Relaxed structures: WP2

Biaxial strain was applied to WP2 in the (001) plane. Positive strain is tensile. The atoms and the rest of the lattice relaxed, so that the only stress is the imposed one.

WP2 (C2/m), -0.5% biaxial strain in the (001) plane, relaxed in PBE (VASP):
{"group": "C2/m", "cell": {"a": 8.484, "b": 3.174, "c": 7.522, "beta": 119.08}, "sites": [["P", "4i", 0.1008, 0.5, 0.3997], ["P", "4i", 0.1385, 0, 0.0248], ["W", "4i", 0.1578, 0, 0.7067]]}

WP2 (C2/m), -1% biaxial strain in the (001) plane, relaxed in PBE (VASP):
{"group": "C2/m", "cell": {"a": 8.441, "b": 3.158, "c": 7.535, "beta": 118.93}, "sites": [["P", "4i", 0.1012, 0.5, 0.4], ["P", "4i", 0.1387, 0, 0.0247], ["W", "4i", 0.1578, 0, 0.7068]]}

WP2 (C2/m), -1.5% biaxial strain in the (001) plane, relaxed in PBE (VASP):
{"group": "C2/m", "cell": {"a": 8.398, "b": 3.142, "c": 7.55, "beta": 118.77}, "sites": [["P", "4i", 0.1017, 0.5, 0.4003], ["P", "4i", 0.1389, 0, 0.0246], ["W", "4i", 0.1578, 0, 0.7069]]}

WP2 (C2/m), -1.5% biaxial strain in the (001) plane, other dimensions held, relaxed in PBE (VASP):
{"group": "C2/m", "cell": {"a": 8.398, "b": 3.142, "c": 7.481, "beta": 118.86}, "sites": [["P", "4i", 0.1016, 0.5, 0.3997], ["P", "4i", 0.1384, 0, 0.0246], ["W", "4i", 0.1578, 0, 0.7066]]}
